Relaxed structures from a DFT study of Sb on Ti's site in Pb2ZrTiO6 (R3m)

They can include metastable forms and reference structures, such as a clean host or a free molecule. Learned potentials proposed many of the starting structures, and made any amorphous part.

A periodic cell (O36Pb12SbTi5Zr6, charge +1), relaxed in r2SCAN:
60
Lattice="5.7339 -6.621 -4.7477 -2.867 8.2762 -4.7477 5.7339 6.621 4.7477" pbc="T T T"
O 4.209 2.429 -7.604
Sb 2.87 1.659 -6.347
O 5.746 -1.66 -5.296
O 4.302 0.83 -5.306
O 2.873 3.31 -5.305
O 1.432 5.815 -5.294
O 4.305 5.816 -5.295
O 7.173 5.807 -5.301
Pb 5.766 3.334 -4.775
Zr 5.735 0.024 -3.877
Zr 2.868 4.941 -3.89
Zr 8.604 4.964 -3.87
O 4.232 -0.895 -2.854
O 7.233 -0.887 -2.858
O 5.734 1.767 -2.86
O 1.34 4.104 -2.854
O 4.396 4.108 -2.853
O 2.865 6.696 -2.855
O 1.513 9.034 -2.859
O 4.22 9.037 -2.856
O 7.263 9.049 -2.852
O 7.09 4.092 -2.849
O 8.605 6.732 -2.848
Pb 5.745 -3.154 -2.467
Pb 0.122 6.557 -2.453
Pb 5.617 6.552 -2.459
Pb 2.874 1.659 -2.423
Pb 8.618 1.672 -2.437
Ti 2.863 -1.654 -1.491
Ti 8.614 -1.648 -1.493
Ti 0.002 3.307 -1.488
Ti 5.741 3.302 -1.489
Ti 2.871 8.291 -1.495
O 2.837 0.01 -0.57
O 8.623 0.012 -0.566
O 1.42 2.454 -0.557
O 4.3 2.468 -0.551
O 5.718 4.96 -0.556
O 1.445 7.441 -0.555
O 4.289 7.44 -0.559
O 7.167 7.455 -0.56
O 4.296 12.421 -0.55
O 7.17 2.486 -0.537
O 10.049 2.469 -0.544
O 2.864 9.937 -0.543
Pb 5.736 -0.006 -0.041
Pb 8.608 4.94 -0.028
Pb 2.868 4.986 -0.037
Pb 5.71 9.942 -0.022
Zr 2.888 1.667 0.88
Zr 8.589 1.654 0.877
Zr 5.74 6.622 0.857
O 2.867 3.415 1.884
O 8.595 3.406 1.889
O 7.24 5.738 1.895
O 4.229 5.755 1.896
O 5.726 8.368 1.893
O 4.374 10.705 1.897
Pb 5.746 3.348 2.31
Pb 5.745 6.656 4.545

A periodic cell (O36Pb12SbTi5Zr6, charge -1), relaxed in r2SCAN:
60
Lattice="5.7339 -6.621 -4.7477 -2.867 8.2762 -4.7477 5.7339 6.621 4.7477" pbc="T T T"
O 3.128 0.098 -7.651
O 4.046 2.68 -7.713
Sb 2.879 1.63 -6.251
O 4.738 0.88 -5.366
O 2.442 3.766 -5.368
O 7.245 5.92 -5.264
O 5.685 -1.726 -5.221
O 4.395 5.746 -5.226
O 1.461 6.187 -5.173
Pb 5.837 3.289 -4.787
Pb 0.038 3.404 -4.814
Zr 8.63 4.948 -3.853
Zr 2.895 5.004 -3.851
Zr 5.752 -0.011 -3.844
O 0.221 1.713 -2.857
O 5.995 1.767 -2.874
O 7.05 8.761 -2.924
O 7.22 -0.995 -2.807
O 4.13 -0.711 -2.836
O 4.281 3.906 -2.847
O 1.263 4.245 -2.848
O 7.008 4.291 -2.789
O 2.992 6.776 -2.814
O 1.359 8.906 -2.81
O 4.116 9.24 -2.805
O 3.124 -3.269 -2.749
Pb 5.68 -3.227 -2.494
Pb 8.597 1.632 -2.454
Pb 0.16 6.638 -2.485
Pb 5.735 6.565 -2.502
Pb 2.814 1.677 -2.439
Ti 2.861 -1.616 -1.466
Ti 8.583 -1.636 -1.476
Ti 0.008 3.331 -1.477
Ti 5.703 3.296 -1.478
Ti 2.918 8.258 -1.454
O 2.591 0.042 -0.589
O 8.463 0.031 -0.559
O 4.39 2.232 -0.583
O 1.568 2.626 -0.608
O 7.101 6.848 -0.622
O 10.173 2.326 -0.491
O 7.244 2.635 -0.516
O 5.418 4.806 -0.457
O 1.648 7.268 -0.476
O 4.399 7.574 -0.531
O 2.661 9.907 -0.476
O 4.408 12.242 -0.521
Pb 2.842 4.981 -0.055
Pb 5.708 0.002 -0.043
Pb 8.563 4.926 -0.048
Zr 2.861 1.678 0.872
Zr 8.565 1.667 0.898
Zr 5.716 6.598 0.882
O 3.033 3.397 1.914
O 7.143 5.502 1.886
O 4.142 5.861 1.934
O 4.291 10.563 1.97
Pb 5.695 3.356 2.304
Pb 5.685 6.651 4.594

A periodic cell (O36Pb12SbTi5Zr6, atomic moments summing to 0.9 μB), relaxed in r2SCAN:
60
Lattice="5.7339 -6.621 -4.7477 -2.867 8.2762 -4.7477 5.7339 6.621 4.7477" pbc="T T T"
O 3.122 0.102 -7.655
O 4.063 2.665 -7.684
Sb 2.873 1.652 -6.309
O 4.559 0.964 -5.305
O 2.577 3.481 -5.314
O 7.241 5.925 -5.275
O 5.64 -1.691 -5.244
O 4.385 5.713 -5.248
O 1.486 6.02 -5.242
Pb 5.817 3.302 -4.788
Pb 0.012 3.373 -4.781
Zr 2.893 4.964 -3.856
Zr 8.623 4.953 -3.859
Zr 5.735 0.006 -3.847
O 5.975 1.769 -2.856
O 1.264 4.244 -2.851
O 7.094 8.795 -2.909
O 3.087 -3.245 -2.812
O 7.19 -1.003 -2.827
O 4.139 -0.734 -2.834
O 0.208 1.729 -2.836
O 4.297 3.929 -2.827
O 7.009 4.281 -2.809
O 2.99 6.73 -2.826
O 1.384 8.897 -2.823
O 4.109 9.209 -2.824
Pb 5.689 -3.204 -2.466
Pb 5.707 6.542 -2.464
Pb 0.143 6.614 -2.456
Pb 8.584 1.642 -2.449
Pb 2.821 1.676 -2.428
Ti 2.857 -1.642 -1.471
Ti 8.589 -1.646 -1.477
Ti -0.002 3.322 -1.47
Ti 5.722 3.304 -1.476
Ti 2.898 8.272 -1.466
O 2.656 0.012 -0.564
O 8.457 0.014 -0.554
O 1.544 2.625 -0.577
O 7.192 7.102 -0.566
O 4.401 2.289 -0.547
O 10.16 2.331 -0.501
O 7.248 2.625 -0.52
O 5.521 4.897 -0.504
O 1.573 7.29 -0.509
O 4.369 7.567 -0.525
O 2.68 9.909 -0.494
O 4.399 12.241 -0.537
Pb 5.708 -0.014 -0.038
Pb 8.572 4.944 -0.04
Pb 2.842 4.989 -0.048
Zr 2.874 1.682 0.879
Zr 8.562 1.656 0.888
Zr 5.72 6.619 0.887
O 3.039 3.41 1.909
O 7.148 5.539 1.896
O 4.146 5.875 1.927
O 4.299 10.552 1.939
Pb 5.71 3.364 2.306
Pb 5.697 6.654 4.564

A periodic cell (O78Pb26SbTi12Zr13, charge +1), relaxed in r2SCAN:
130
Lattice="11.4679 -3.3105 4.7477 8.6009 1.6552 -9.4954 2.867 8.2762 9.4954" pbc="T T T"
O 9.945 2.43 -7.62
Sb 8.602 1.656 -6.358
O 7.157 0.822 -5.316
O 10.048 0.823 -5.317
O 12.917 0.81 -5.32
O 15.784 0.826 -5.314
O 8.602 3.322 -5.314
Pb 11.496 3.328 -4.767
Zr 11.472 0.003 -3.868
Zr 17.187 0.011 -3.881
Zr 8.604 4.967 -3.864
O 12.983 -0.885 -2.874
O 15.682 -0.876 -2.876
O 18.725 -0.881 -2.87
O 5.724 1.756 -2.87
O 11.481 1.755 -2.866
O 17.203 1.752 -2.871
O 7.076 4.094 -2.868
O 10.128 4.092 -2.868
O 12.822 4.093 -2.863
Pb 8.607 1.655 -2.43
Pb 14.329 1.663 -2.43
Pb 11.469 6.617 -2.444
Ti 14.331 -1.646 -1.497
Ti 5.738 3.307 -1.501
Ti 11.468 3.309 -1.495
Ti 17.195 3.312 -1.494
O 2.84 0.006 -0.571
O 8.601 0.004 -0.572
O 14.338 0.003 -0.567
O 4.291 2.48 -0.562
O 7.167 2.478 -0.571
O 10.031 2.484 -0.569
O 12.902 2.485 -0.564
O 15.767 2.482 -0.565
O 18.644 2.498 -0.568
O 11.47 4.972 -0.558
O 17.199 4.97 -0.572
O 10.052 7.464 -0.571
O 12.886 7.467 -0.573
Pb 5.748 -0.008 -0.038
Pb 11.469 0.004 -0.034
Pb 17.18 0.017 -0.022
Pb 8.6 4.96 -0.039
Pb 14.342 4.965 -0.035
Zr 2.889 1.663 0.868
Zr 8.603 1.654 0.882
Zr 14.33 1.659 0.885
Zr 11.469 6.606 0.866
Zr 17.223 6.609 0.871
O 11.468 -1.571 1.887
O 4.387 0.772 1.877
O 7.081 0.768 1.874
O 10.118 0.768 1.878
O 12.814 0.773 1.88
O 15.849 0.777 1.883
O 2.866 3.404 1.877
O 8.595 3.414 1.874
O 14.339 3.417 1.877
O 20.079 3.403 1.884
O 9.948 5.745 1.872
O 12.986 5.746 1.874
O 18.733 5.739 1.88
O 7.256 5.763 1.877
O 15.678 5.766 1.877
O 11.468 8.378 1.881
Pb 8.61 -1.653 2.306
Pb 14.346 -1.651 2.301
Pb 5.739 3.311 2.322
Pb 11.47 3.307 2.313
Pb 17.218 3.302 2.311
Pb 8.483 8.206 2.289
Pb 14.458 8.208 2.289
Ti 5.744 0.005 3.25
Ti 11.47 0.002 3.246
Ti 8.603 4.96 3.248
Ti 14.334 4.96 3.247
Ti 20.072 4.962 3.252
O 10.047 -0.86 4.175
O 12.892 -0.856 4.177
O 11.467 1.65 4.182
O 5.735 1.653 4.184
O 17.202 1.651 4.18
O 4.301 4.134 4.181
O 7.164 4.134 4.172
O 10.035 4.139 4.18
O 12.899 4.138 4.179
O 15.771 4.133 4.172
O 18.639 4.136 4.183
O 8.583 6.621 4.175
O 14.351 6.621 4.176
O 20.095 6.622 4.177
Pb 8.601 1.662 4.715
Pb 14.328 1.652 4.711
Pb 5.737 6.623 4.723
Pb 11.472 6.609 4.724
Pb 17.2 6.615 4.716
Zr 5.743 3.318 5.633
Zr 11.468 3.322 5.619
Zr 17.185 3.302 5.616
Zr 8.6 8.277 5.628
O 7.264 2.435 6.623
O 9.965 2.416 6.627
O 12.967 2.409 6.626
O 15.669 2.431 6.619
O 5.736 5.071 6.629
O 11.468 5.065 6.628
O 17.222 5.058 6.625
O 4.378 7.406 6.633
O 7.082 7.408 6.629
O 10.117 7.394 6.623
O 12.819 7.395 6.622
Pb 11.473 0.139 7.039
Pb 8.6 4.982 7.065
Pb 14.338 4.982 7.053
Ti 14.344 1.658 7.998
Ti 5.738 6.623 7.998
Ti 11.471 6.627 7.995
O 12.894 0.841 8.925
O 14.338 3.315 8.916
O 7.167 5.801 8.934
O 10.032 5.797 8.926
O 12.902 5.793 8.923
O 15.762 5.798 8.916
O 18.627 5.783 8.922
Pb 11.481 3.307 9.47
Zr 14.338 4.966 10.354
O 12.831 4.091 11.383
O 8.588 6.711 11.377
Pb 14.344 4.982 14.023

A periodic cell (O78Pb26SbTi12Zr13, charge -1), relaxed in r2SCAN:
130
Lattice="11.4679 -3.3105 4.7477 8.6009 1.6552 -9.4954 2.867 8.2762 9.4954" pbc="T T T"
O 9.815 2.68 -7.71
Sb 8.628 1.63 -6.271
O 10.53 0.865 -5.4
O 8.227 3.753 -5.383
O 13.188 0.599 -5.227
Pb 11.548 3.276 -4.775
Zr 17.203 0.009 -3.865
Zr 11.506 -0.036 -3.849
Zr 8.629 5.005 -3.838
O 18.581 -1.164 -2.964
O 15.63 -0.78 -2.873
O 5.935 1.752 -2.897
O 11.696 1.751 -2.88
O 10.042 3.928 -2.868
O 6.985 4.274 -2.858
O 12.966 -1.026 -2.833
O 17.44 1.7 -2.763
O 12.75 4.227 -2.849
Pb 8.603 1.645 -2.422
Pb 14.337 1.642 -2.437
Pb 11.518 6.63 -2.435
Ti 14.338 -1.664 -1.481
Ti 5.757 3.316 -1.497
Ti 11.484 3.296 -1.492
Ti 17.228 3.348 -1.467
O 8.472 0.001 -0.577
O 14.239 0.002 -0.554
O 10.125 2.334 -0.584
O 7.285 2.594 -0.594
O 12.98 2.587 -0.564
O 16.988 5.035 -0.611
O 12.98 7.289 -0.579
O 2.717 -0.011 -0.537
O 4.414 2.332 -0.547
O 15.866 2.381 -0.524
O 11.33 4.937 -0.533
O 10.113 7.588 -0.514
O 18.671 2.873 -0.413
Pb 17.242 0.077 -0.05
Pb 5.758 -0.017 -0.029
Pb 11.508 -0.02 -0.036
Pb 8.61 4.937 -0.022
Pb 14.373 4.944 -0.035
Zr 8.625 1.634 0.887
Zr 14.358 1.649 0.887
Zr 2.901 1.668 0.878
Zr 11.493 6.587 0.89
Zr 17.229 6.606 0.87
O 8.796 3.399 1.845
O 11.773 8.364 1.817
O 11.632 -1.555 1.893
O 4.282 0.603 1.926
O 10.063 0.646 1.899
O 15.772 0.638 1.929
O 7.009 0.93 1.875
O 12.751 0.899 1.864
O 3.004 3.405 1.903
O 14.458 3.387 1.884
O 20.261 3.466 1.925
O 7.191 5.577 1.894
O 12.948 5.625 1.907
O 18.664 5.6 1.854
O 15.675 5.79 1.89
O 9.895 5.908 1.951
Pb 8.635 -1.688 2.303
Pb 14.353 -1.633 2.302
Pb 5.729 3.308 2.302
Pb 11.502 3.298 2.32
Pb 17.249 3.328 2.29
Pb 8.548 8.231 2.258
Pb 14.463 8.217 2.277
Ti 5.772 -0.025 3.277
Ti 11.499 -0.001 3.263
Ti 8.586 4.941 3.275
Ti 14.366 4.94 3.269
Ti 20.095 4.959 3.261
O 13.026 -0.7 4.146
O 7.246 3.872 4.148
O 19.925 6.649 4.144
O 9.909 8.551 4.1
O 10.17 -0.962 4.222
O 7.334 -0.652 4.187
O 5.548 1.609 4.214
O 17.118 1.606 4.222
O 11.392 1.653 4.192
O 12.97 4.021 4.189
O 18.703 4.034 4.192
O 15.824 4.137 4.19
O 4.391 4.234 4.19
O 10.104 4.225 4.2
O 14.347 6.537 4.236
O 8.304 6.431 4.317
Pb 8.619 1.672 4.713
Pb 14.359 1.686 4.715
Pb 5.743 6.634 4.705
Pb 11.428 6.595 4.703
Pb 17.202 6.613 4.712
Zr 5.751 3.297 5.634
Zr 11.488 3.321 5.641
Zr 17.216 3.298 5.63
Zr 8.579 8.265 5.634
O 7.189 2.255 6.602
O 12.978 2.382 6.641
O 15.653 2.518 6.634
O 9.9 2.554 6.643
O 5.913 5.042 6.627
O 11.612 5.059 6.65
O 10.034 7.236 6.636
O 12.746 7.534 6.62
O 17.285 5.019 6.671
O 4.294 7.257 6.663
O 6.972 7.51 6.662
Pb 11.458 0.08 7.012
Pb 8.595 5.012 7.029
Pb 14.376 4.95 7.057
Ti 14.356 1.659 8.018
Ti 5.748 6.63 8.012
Ti 11.482 6.609 7.997
O 14.288 3.334 8.935
O 10.107 5.691 8.938
O 18.653 5.836 8.948
O 12.967 5.91 8.944
O 12.985 0.835 8.986
O 15.823 5.728 8.971
O 7.239 5.937 8.955
Pb 11.488 3.295 9.447
Zr 14.349 4.963 10.382
O 12.775 4.24 11.417
O 8.796 6.709 11.382
Pb 14.352 4.958 14.093

A periodic cell (O78Pb26SbTi12Zr13, atomic moments summing to 0.9 μB), relaxed in r2SCAN:
130
Lattice="11.4679 -3.3105 4.7477 8.6009 1.6552 -9.4954 2.867 8.2762 9.4954" pbc="T T T"
O 9.871 2.597 -7.676
Sb 8.622 1.653 -6.318
O 13.068 0.682 -5.269
O 10.306 0.901 -5.34
O 8.419 3.486 -5.338
Pb 11.54 3.303 -4.764
Zr 17.198 0.011 -3.868
Zr 11.494 -0.015 -3.845
Zr 8.634 4.974 -3.839
O 18.646 -1.054 -2.927
O 15.644 -0.794 -2.862
O 11.662 1.75 -2.86
O 5.886 1.757 -2.862
O 10.079 3.964 -2.858
O 7.021 4.222 -2.86
O 12.965 -0.994 -2.85
O 17.368 1.731 -2.821
O 12.78 4.199 -2.847
Pb 14.331 1.645 -2.428
Pb 8.615 1.652 -2.407
Pb 11.521 6.629 -2.437
Ti 14.344 -1.659 -1.481
Ti 5.758 3.31 -1.485
Ti 11.488 3.301 -1.485
Ti 17.219 3.324 -1.474
O 8.504 0.004 -0.565
O 14.259 0.006 -0.557
O 10.114 2.368 -0.566
O 7.26 2.577 -0.571
O 12.979 2.575 -0.554
O 17.096 4.99 -0.569
O 12.972 7.332 -0.576
O 2.757 -0.005 -0.55
O 4.389 2.379 -0.543
O 15.854 2.4 -0.529
O 18.706 2.673 -0.513
O 11.373 4.949 -0.542
O 10.116 7.551 -0.547
Pb 5.766 -0.019 -0.022
Pb 11.499 -0.005 -0.023
Pb 17.215 0.041 -0.021
Pb 8.613 4.953 -0.02
Pb 14.368 4.955 -0.022
Zr 8.625 1.646 0.898
Zr 2.91 1.67 0.877
Zr 14.356 1.658 0.895
Zr 11.494 6.588 0.879
Zr 17.235 6.607 0.888
O 11.685 8.372 1.822
O 11.611 -1.562 1.894
O 4.32 0.651 1.914
O 10.079 0.67 1.897
O 15.802 0.668 1.907
O 7.029 0.895 1.882
O 12.77 0.878 1.876
O 2.991 3.411 1.897
O 8.754 3.407 1.874
O 14.457 3.401 1.895
O 20.209 3.428 1.906
O 7.213 5.628 1.888
O 12.961 5.642 1.893
O 18.688 5.636 1.883
O 15.666 5.818 1.897
O 9.913 5.862 1.916
Pb 8.634 -1.685 2.311
Pb 14.343 -1.64 2.312
Pb 5.742 3.319 2.322
Pb 11.508 3.308 2.32
Pb 17.239 3.306 2.314
Pb 8.533 8.208 2.314
Pb 14.461 8.231 2.313
Ti 5.766 -0.003 3.269
Ti 11.491 0.003 3.266
Ti 8.613 4.951 3.268
Ti 14.362 4.958 3.269
Ti 20.093 4.955 3.265
O 10.134 -0.935 4.2
O 7.279 -0.718 4.187
O 12.997 -0.731 4.166
O 5.627 1.637 4.207
O 17.132 1.638 4.201
O 11.406 1.656 4.196
O 7.236 3.992 4.176
O 12.963 4.055 4.193
O 18.703 4.051 4.2
O 4.373 4.216 4.197
O 10.097 4.214 4.201
O 15.829 4.184 4.199
O 8.439 6.554 4.232
O 14.311 6.589 4.214
O 19.989 6.632 4.167
O 10.003 8.842 4.159
Pb 8.626 1.664 4.731
Pb 14.351 1.67 4.724
Pb 5.754 6.62 4.723
Pb 11.451 6.605 4.731
Pb 17.203 6.62 4.722
Zr 5.764 3.305 5.646
Zr 11.491 3.323 5.641
Zr 17.211 3.301 5.635
Zr 8.598 8.279 5.649
O 7.221 2.315 6.632
O 12.964 2.361 6.643
O 9.926 2.521 6.637
O 15.651 2.516 6.64
O 5.88 5.056 6.631
O 11.59 5.067 6.644
O 4.329 7.289 6.649
O 10.059 7.275 6.637
O 12.767 7.505 6.633
O 17.31 5.04 6.658
O 7.021 7.487 6.653
Pb 11.461 0.111 7.062
Pb 8.616 4.995 7.062
Pb 14.369 4.959 7.065
Ti 14.361 1.657 8.02
Ti 5.759 6.625 8.014
Ti 11.487 6.616 8.011
O 14.281 3.322 8.936
O 10.098 5.715 8.943
O 15.819 5.726 8.948
O 12.961 5.886 8.943
O 12.971 0.799 8.965
O 18.663 5.849 8.956
O 7.236 5.887 8.951
Pb 11.49 3.293 9.47
Zr 14.354 4.963 10.376
O 12.788 4.196 11.396
O 8.748 6.714 11.384
Pb 14.348 4.966 14.073

A periodic cell (O36Pb12SbTi5Zr6, charge +1), relaxed in r2SCAN:
60
Lattice="5.7339 -6.621 -4.7477 -2.867 8.2762 -4.7477 5.7339 6.621 4.7477" pbc="T T T"
O 4.196 2.523 -7.521
Sb 2.852 1.663 -6.355
O 5.626 -1.662 -5.295
O 4.289 0.874 -5.273
O 2.739 3.295 -5.283
O 4.367 5.747 -5.265
O 1.476 5.887 -5.31
O 7.237 5.904 -5.319
Pb 2.918 -1.63 -4.808
Pb 5.723 3.339 -4.793
Zr 5.752 0.03 -3.887
Zr 2.836 4.951 -3.911
Zr 8.57 4.987 -3.885
O 3.013 -3.219 -2.863
O 4.226 -0.851 -2.865
O 5.758 1.766 -2.865
O 1.245 4.212 -2.871
O 7.023 4.152 -2.867
O 2.907 6.696 -2.862
O 8.675 6.74 -2.852
O 1.469 8.988 -2.888
O 7.222 8.995 -2.88
O 7.227 -0.941 -2.846
O 4.311 4.036 -2.845
O 4.185 9.072 -2.842
Pb 5.552 -3.159 -2.522
Pb 8.635 1.771 -2.478
Pb 0.094 6.576 -2.468
Pb 5.555 6.594 -2.481
Pb 2.923 1.682 -2.437
Ti 2.804 -1.633 -1.491
Ti 8.533 -1.647 -1.519
Ti 0.015 3.314 -1.497
Ti 5.725 3.317 -1.497
Ti 2.845 8.315 -1.506
O 2.847 0.017 -0.567
O 8.649 0.001 -0.551
O 10.088 2.402 -0.553
O 7.205 2.547 -0.557
O 1.48 2.574 -0.562
O 5.612 4.963 -0.559
O 1.444 7.388 -0.577
O 7.178 7.382 -0.588
O 2.755 9.939 -0.551
O 4.342 2.418 -0.543
O 4.288 7.492 -0.549
O 4.367 12.342 -0.52
Pb 5.607 0.004 -0.072
Pb 2.919 5.007 -0.067
Pb 5.678 9.99 -0.05
Zr 5.757 6.649 0.847
Zr 2.807 1.664 0.869
Zr 8.524 1.669 0.866
O 3.031 3.419 1.888
O 7.229 5.678 1.896
O 4.245 5.811 1.903
O 5.803 8.378 1.894
O 4.274 10.604 1.892
Pb 5.581 3.381 2.254
Pb 5.476 6.61 4.455

A periodic cell (O78Pb26SbTi12Zr13, charge +1), relaxed in r2SCAN:
130
Lattice="11.4679 -3.3105 4.7477 8.6009 1.6552 -9.4954 2.867 8.2762 9.4954" pbc="T T T"
O 9.961 2.478 -7.559
Sb 8.598 1.664 -6.361
O 7.164 0.797 -5.335
O 10.042 0.84 -5.304
O 12.923 0.812 -5.322
O 15.801 0.845 -5.32
O 8.535 3.324 -5.306
Pb 11.495 3.331 -4.778
Zr 11.467 0.012 -3.877
Zr 17.169 0.029 -3.888
Zr 8.606 4.975 -3.875
O 12.979 -0.89 -2.883
O 15.68 -0.855 -2.88
O 18.723 -0.904 -2.901
O 17.277 1.75 -2.867
O 5.749 1.772 -2.881
O 11.5 1.756 -2.861
O 7.064 4.136 -2.868
O 10.122 4.081 -2.88
O 12.827 4.096 -2.865
Pb 11.441 6.644 -2.454
Pb 8.624 1.663 -2.443
Pb 14.303 1.683 -2.432
Ti 14.337 -1.637 -1.502
Ti 5.741 3.308 -1.5
Ti 11.464 3.327 -1.501
Ti 17.191 3.334 -1.498
O 2.871 0.012 -0.574
O 8.602 0.012 -0.585
O 14.312 0.008 -0.569
O 4.315 2.466 -0.57
O 7.184 2.499 -0.576
O 10.04 2.479 -0.572
O 12.909 2.507 -0.571
O 15.781 2.472 -0.575
O 18.656 2.533 -0.564
O 11.447 4.98 -0.565
O 17.184 4.98 -0.577
O 12.938 7.423 -0.568
O 10.1 7.526 -0.577
Pb 5.719 0.007 -0.047
Pb 11.468 0.011 -0.035
Pb 17.191 0.028 -0.036
Pb 8.598 4.952 -0.033
Pb 14.341 4.999 -0.044
Zr 2.854 1.65 0.865
Zr 8.601 1.655 0.874
Zr 14.333 1.669 0.876
Zr 11.47 6.616 0.863
O 11.515 -1.566 1.886
O 10.097 0.735 1.876
O 4.389 0.77 1.865
O 7.087 0.771 1.871
O 12.797 0.815 1.869
O 15.846 0.782 1.882
O 2.936 3.412 1.863
O 8.624 3.415 1.865
O 14.373 3.423 1.873
O 20.137 3.413 1.887
O 12.985 5.734 1.869
O 18.744 5.731 1.881
O 7.254 5.752 1.872
O 9.951 5.766 1.872
O 15.673 5.793 1.868
O 11.516 8.386 1.878
Pb 14.357 -1.656 2.306
Pb 8.608 -1.592 2.284
Pb 5.695 3.305 2.305
Pb 11.472 3.322 2.305
Pb 17.184 3.281 2.305
Pb 8.472 8.211 2.28
Pb 14.443 8.212 2.284
Ti 5.735 0.012 3.236
Ti 11.485 0.008 3.243
Ti 8.601 4.964 3.242
Ti 14.339 4.962 3.238
Ti 20.05 4.968 3.227
O 10.074 -0.877 4.17
O 12.934 -0.791 4.177
O 5.715 1.657 4.168
O 11.444 1.659 4.173
O 17.187 1.661 4.179
O 7.18 4.118 4.17
O 10.041 4.149 4.176
O 12.91 4.133 4.169
O 18.668 4.131 4.178
O 4.312 4.151 4.183
O 15.793 4.165 4.167
O 8.565 6.62 4.174
O 14.344 6.626 4.168
O 20.139 6.627 4.176
Pb 14.331 1.628 4.705
Pb 8.607 1.698 4.706
Pb 5.759 6.617 4.715
Pb 11.472 6.623 4.717
Pb 17.166 6.619 4.711
Zr 5.744 3.32 5.624
Zr 11.478 3.33 5.616
Zr 17.191 3.305 5.615
Zr 8.607 8.291 5.615
O 7.26 2.403 6.609
O 9.968 2.436 6.623
O 12.968 2.39 6.614
O 15.669 2.468 6.624
O 5.796 5.069 6.621
O 11.502 5.068 6.628
O 17.242 5.07 6.611
O 4.382 7.374 6.632
O 7.09 7.429 6.617
O 10.11 7.381 6.618
O 12.814 7.412 6.617
Pb 11.4 0.145 7.024
Pb 14.342 4.968 7.05
Pb 8.597 5.017 7.055
Ti 14.334 1.651 7.989
Ti 5.732 6.632 7.999
Ti 11.479 6.631 7.992
O 12.914 0.814 8.92
O 14.312 3.314 8.912
O 7.2 5.824 8.926
O 10.057 5.785 8.928
O 12.916 5.81 8.927
O 15.777 5.785 8.906
O 18.639 5.802 8.912
Pb 11.507 3.328 9.45
Zr 14.357 4.973 10.349
Zr 8.629 4.965 10.366
O 12.849 4.112 11.377
O 8.605 6.715 11.376
Pb 14.153 4.947 13.966

A periodic cell (O36Pb12SbTi5Zr6, charge -1), relaxed in r2SCAN:
60
Lattice="5.7339 -6.621 -4.7477 -2.867 8.2762 -4.7477 5.7339 6.621 4.7477" pbc="T T T"
O 4.251 2.35 -7.909
Sb 2.952 1.686 -6.269
O 4.36 0.239 -5.286
O 2.347 3.684 -5.302
O 7.132 5.723 -5.289
O 4.297 5.823 -5.279
O 5.986 -1.809 -5.155
O 1.416 6.104 -5.131
Pb 2.942 -1.615 -4.822
Pb 0.074 3.317 -4.802
Pb 5.891 3.359 -4.797
Zr 5.789 -0.015 -3.858
Zr 2.898 4.99 -3.857
Zr 8.664 4.966 -3.856
O 5.788 1.738 -2.884
O 4.361 4.021 -2.875
O 7.065 4.09 -2.891
O 8.467 6.696 -2.873
O 7.222 8.992 -2.937
O 1.534 9.055 -2.882
O 4.33 -1.001 -2.81
O 7.378 -0.85 -2.849
O 1.291 4.209 -2.823
O 2.857 6.75 -2.804
O 4.26 9.033 -2.764
O 3.017 -3.284 -2.707
Pb 5.552 -3.216 -2.471
Pb 2.892 1.69 -2.456
Pb 5.776 6.64 -2.465
Pb 8.623 1.658 -2.39
Pb 0.135 6.519 -2.449
Ti 8.57 -1.65 -1.489
Ti 2.87 -1.609 -1.474
Ti 0.051 3.307 -1.467
Ti 5.758 3.322 -1.512
Ti 2.895 8.27 -1.478
O 2.923 0.099 -0.699
O 1.545 2.462 -0.663
O 4.352 2.456 -0.602
O 7.208 2.486 -0.557
O 5.699 4.933 -0.562
O 1.411 7.447 -0.563
O 7.02 7.386 -0.605
O 8.641 -0.004 -0.544
O 10.12 2.427 -0.495
O 4.224 7.427 -0.46
O 2.759 9.929 -0.511
O 4.293 12.455 -0.519
Pb 5.646 -0.048 -0.051
Pb 2.866 4.962 -0.054
Zr 2.908 1.676 0.829
Zr 8.548 1.671 0.902
Zr 5.753 6.615 0.874
O 7.314 5.718 1.843
O 2.936 3.406 1.876
O 5.788 8.38 1.877
O 4.323 5.68 1.966
O 4.344 10.758 2.049
Pb 5.622 3.396 2.326
Pb 5.671 6.672 4.6
